Relaxed structures: ZnMoO4

In ZnMoO4, one Zn atom in 4 was replaced by P or Fe. All runs used one cell of 24 atoms, in which the atoms and the lattice relaxed.

ZnMoO4 (P2/c), relaxed in HISS:
{"group": "P2/c", "cell": {"a": 4.675, "b": 5.731, "c": 4.837, "beta": 90.47}, "sites": [["Mo", "2e", 0, 0.3111, 0.25], ["O", "4g", 0.2145, 0.3952, 0.9426], ["O", "4g", 0.252, 0.1274, 0.4044], ["Zn", "2f", 0.5, 0.1948, 0.75]]}

P substituting for Zn in ZnMoO4 (P2/c), 1 in 4, spin-polarized, relaxed in HSE06:
24
Lattice="-4.4861 0 -4.6316 4.9049 0 -5.0089 4.6955 -6.4784 -0.1887" pbc="T T T"
Mo 2.714 -3.962 -8.53
Zn 0.432 -0.465 -8.29
O 3.662 -2.586 -7.577
O 4.18 -5.544 -7.301
O 1.62 -4.238 -7.157
O 1.508 -1.194 -6.839
P 4.957 -4.776 -6.214
Mo 2.704 -2.134 -6.017
O 3.878 -3.971 -5.407
O -0.984 -1.194 -5.212
O 5.734 -5.544 -5.127
O 3.716 -1.034 -5.128
O -1.097 -4.238 -4.894
O 6.253 -2.586 -4.851
O 1.681 -2.88 -4.749
O 1.308 -5.682 -4.503
Zn 0.092 -0.465 -3.761
Mo 2.505 -4.463 -3.71
O 3.701 -5.682 -2.916
O 3.329 -2.88 -2.67
O 1.293 -1.034 -2.291
O 1.132 -3.971 -2.012
Zn 4.748 -5.085 -1.394
Mo 2.306 -2.134 -1.402

P substituting for Zn in ZnMoO4 (P2/c), 1 in 4, spin-polarized, relaxed in PBEsol (doubtful: it relaxed to a cell whose proportions differ from the given one's by over 8%):
24
Lattice="-4.5175 0 -4.788 4.6583 0 -4.9064 4.5879 -5.8914 -0.0592" pbc="T T T"
Mo 2.417 -3.859 -8.512
Zn 0.103 -0.995 -8.475
O 3.452 -2.389 -7.628
O 3.844 -5.112 -7.272
O 1.407 -3.61 -6.954
O 1.281 -0.852 -6.939
P 4.676 -4.455 -6.118
Mo 2.38 -1.898 -6.105
O 3.585 -3.622 -5.312
O 3.532 -0.77 -5.3
O -1.231 -3.61 -5.164
O -1.105 -0.852 -5.179
O 5.508 -5.112 -4.965
O 1.403 -2.384 -4.588
O 5.9 -2.389 -4.608
O 1.122 -5.13 -4.414
Mo 2.347 -4.02 -3.665
Zn 0.073 -0.995 -3.643
O 3.571 -5.13 -2.916
O 3.29 -2.384 -2.742
O 1.109 -3.622 -2.018
O 1.162 -0.77 -2.03
Zn 4.606 -4.839 -1.271
Mo 2.314 -1.898 -1.225

P substituting for Zn in ZnMoO4 (P2/c), 1 in 4, spin-polarized, relaxed in r2SCAN:
24
Lattice="-4.5329 0 -4.775 4.7574 0 -4.9716 4.6451 -6.1693 -0.0983" pbc="T T T"
Mo 2.519 -3.778 -8.577
Zn 0.268 -0.674 -8.451
O 3.542 -2.407 -7.666
O 4.022 -5.332 -7.319
O 1.479 -3.993 -7.123
O 1.334 -1.093 -6.902
P 4.785 -4.612 -6.19
Mo 2.54 -1.999 -6.053
O 3.697 -3.766 -5.42
O -1.054 -1.093 -5.281
O 3.59 -0.848 -5.223
O 5.549 -5.332 -5.061
O -1.199 -3.993 -5.06
O 1.519 -2.629 -4.69
O 6.028 -2.407 -4.714
O 1.201 -5.442 -4.51
Mo 2.407 -4.243 -3.704
Zn 0.012 -0.674 -3.733
O 3.613 -5.442 -2.898
O 3.294 -2.629 -2.718
O 1.224 -0.848 -2.185
O 1.116 -3.766 -1.988
Mo 2.273 -1.999 -1.355
Zn 4.673 -5.033 -1.317

P substituting for Zn in ZnMoO4 (P2/c), 1 in 4, spin-polarized, relaxed in HISS:
24
Lattice="-4.4657 0 -4.6295 4.8631 0 -4.9877 4.6644 -6.3694 -0.1791" pbc="T T T"
Mo 2.68 -3.917 -8.505
Zn 0.411 -0.507 -8.302
O 3.63 -2.541 -7.561
O 4.142 -5.45 -7.285
O 1.605 -4.136 -7.11
O 1.477 -1.164 -6.83
P 4.913 -4.7 -6.19
Mo 2.655 -2.098 -6.01
O 3.833 -3.903 -5.392
O -0.98 -1.164 -5.192
O 5.683 -5.45 -5.094
O 3.666 -1.001 -5.135
O -1.109 -4.136 -4.912
O 6.196 -2.541 -4.819
O 1.648 -2.805 -4.722
O 1.287 -5.599 -4.493
Mo 2.481 -4.39 -3.696
Zn 0.086 -0.507 -3.72
O 3.676 -5.599 -2.899
O 3.315 -2.805 -2.67
O 1.296 -1.001 -2.257
O 1.13 -3.903 -2
Zn 4.714 -5.018 -1.381
Mo 2.307 -2.098 -1.382

Fe substituting for Zn in ZnMoO4 (P2/c), 1 in 4, spin-polarized, relaxed in HSE06:
24
Lattice="-4.6948 0 -4.8695 4.71 0 -4.8665 4.7024 -5.7647 0.0015" pbc="T T T"
Mo 2.364 -3.967 -8.518
Zn 0.019 -1.113 -8.528
O 3.537 -5.039 -7.782
O 3.37 -2.274 -7.58
O 1.351 -3.478 -7.015
O 1.164 -0.724 -6.823
Fe 4.712 -4.739 -6.083
Mo 2.36 -1.796 -6.08
O -1.145 -0.724 -5.347
O 3.545 -0.735 -5.339
O -1.332 -3.478 -5.155
O 3.363 -3.481 -5.157
O 1.347 -2.272 -4.58
O 6.053 -2.274 -4.587
O 1.17 -5.024 -4.397
O 5.887 -5.039 -4.385
Mo 2.357 -3.963 -3.65
Zn 0 -1.113 -3.642
O 3.544 -5.024 -2.904
O 3.367 -2.272 -2.72
O 1.351 -3.481 -2.144
O 1.169 -0.735 -1.962
Zn 4.704 -4.634 -1.216
Mo 2.354 -1.796 -1.22

Fe substituting for Zn in ZnMoO4 (P2/c), 1 in 4, spin-polarized, relaxed in PBEsol:
24
Lattice="-4.6415 0 -4.878 4.6479 0 -4.8666 4.6447 -5.6932 0.0057" pbc="T T T"
Mo 2.328 -3.9 -8.524
Zn 0.006 -1.038 -8.526
O 3.522 -4.982 -7.74
O 3.334 -2.236 -7.617
O 1.308 -3.434 -6.997
O 1.117 -0.671 -6.815
Fe 4.649 -4.697 -6.085
Mo 2.324 -1.784 -6.089
O -1.109 -0.671 -5.366
O 3.52 -0.706 -5.33
O 3.356 -3.478 -5.203
O -1.3 -3.434 -5.184
O 1.32 -2.254 -4.558
O 5.963 -2.236 -4.553
O 1.125 -4.998 -4.403
O 5.775 -4.982 -4.43
Mo 2.325 -3.911 -3.651
Zn 0.002 -1.038 -3.655
O 3.525 -4.998 -2.9
O 3.329 -2.254 -2.744
O 1.294 -3.478 -2.1
O 1.129 -0.706 -1.973
Zn 4.646 -4.647 -1.212
Mo 2.326 -1.784 -1.214

Fe substituting for Zn in ZnMoO4 (P2/c), 1 in 4, spin-polarized, relaxed in r2SCAN:
24
Lattice="-4.6706 0 -4.8947 4.6683 0 -4.8749 4.6695 -5.7181 0.0099" pbc="T T T"
Zn -0.001 -1.056 -8.554
Mo 2.333 -3.933 -8.543
O 3.518 -5.012 -7.77
O 3.346 -2.246 -7.62
O 1.311 -3.455 -7.022
O 1.123 -0.686 -6.841
Fe 4.668 -4.712 -6.096
Mo 2.331 -1.779 -6.101
O -1.126 -0.686 -5.371
O 3.528 -0.708 -5.345
O -1.314 -3.455 -5.19
O 3.357 -3.479 -5.195
O 1.322 -2.255 -4.58
O 5.99 -2.246 -4.572
O 1.133 -5.015 -4.411
O 5.818 -5.012 -4.422
Mo 2.334 -3.938 -3.659
Zn -0.002 -1.056 -3.658
O 3.534 -5.015 -2.907
O 3.346 -2.255 -2.737
O 1.311 -3.479 -2.123
O 1.14 -0.708 -1.973
Zn 4.669 -4.651 -1.211
Mo 2.337 -1.779 -1.216

Fe substituting for Zn in ZnMoO4 (P2/c), 1 in 4, spin-polarized, relaxed in HISS:
24
Lattice="-4.6747 0 -4.8526 4.6903 0 -4.8502 4.6825 -5.7246 0.0012" pbc="T T T"
Mo 2.355 -3.943 -8.489
Zn 0.018 -1.108 -8.502
O 3.521 -5.01 -7.77
O 3.358 -2.26 -7.554
O 1.35 -3.458 -6.99
O 1.165 -0.723 -6.803
Fe 4.692 -4.704 -6.063
Mo 2.351 -1.782 -6.06
O -1.145 -0.723 -5.326
O 3.527 -0.729 -5.327
O -1.331 -3.458 -5.139
O 3.346 -3.45 -5.134
O 1.341 -2.251 -4.566
O 6.027 -2.26 -4.572
O 1.169 -4.987 -4.381
O 5.864 -5.01 -4.356
Mo 2.347 -3.935 -3.638
Zn 0.001 -1.108 -3.626
O 3.525 -4.987 -2.895
O 3.354 -2.251 -2.71
O 1.348 -3.45 -2.142
O 1.167 -0.729 -1.949
Zn 4.684 -4.6 -1.212
Mo 2.343 -1.782 -1.216
